Magnetic moments of CoBiSb (P21/c)

The starting structure is that of RhBi2 (P21/c), with Rh replaced by Co, and the Bi on one of its sites replaced by Sb.

Method
VASP relaxed the atoms and the lattice in PBE, with PBE PAW potentials (Co, Sb, Bi), a 520 eV cutoff, Gaussian smearing of 0.1 eV and 5×4×5 k-points along the computed cell's own vectors. The spins are collinear and spin–orbit coupling is left out, so no moment has an orbital part. An atom's moment is the part within a sphere round it, so the atoms' moments needn't add up to the cell's.

Computing times, on virtual CPUs of a shared Intel Xeon server
Method | k-points | Work | Runs | Total CPU time
PBE (VASP) | 5×4×5 | 1 cell of 12 atoms, relaxed | 6 | 4 h
A total includes any relaxation, mostly from another method's geometry, and further runs for band edges, spin states, other properties or references, whose cells and meshes can differ.

The PBE formation energy is against the pure elements, each relaxed by the same method, and has no fitted corrections. In a test on known compounds, such values lay typically 0.05 eV per atom from measured enthalpies, and over 0.18 in one case of ten. It doesn't show whether the crystal is stable against other compounds.

Structure
The crystal is monoclinic, P21/c (No. 14), with a = 6.686 Å, b = 6.548 Å, c = 6.721 Å, β = 116.8°. These and the sites are of the conventional cell, and the computed one has 12 atoms.

Element | Site | Position | Spin moment in PBE (μB)
Co | 4e | 0.2169, 0.0071, 0.2108 | 0.00
Sb | 4e | 0.1474, 0.3513, 0.3382 | 0.00
Bi | 4e | 0.3540, 0.6419, 0.1312 | 0.00

Results
Net spin moment of the 12-atom cell: PBE gives 0.00 μB
Formation energy: PBE gives −0.044 eV/atom
Volume: PBE gives 21.89 Å³ per atom

In PBE the state given has no atom with a moment of 0.1 μB or more, and no gap or one of under 0.1 eV. Its spins started with sizes of 2.5 μB on Co. The crystal was first relaxed from a start with parallel spins, and two other patterns of signs were then tried at that geometry. Both ended with much the same moments as the first. An order that wasn't tried may lie lower. The relaxation kept the symmetry of the atoms and their starting spins. Any distortions of under 0.02 Å were then averaged out.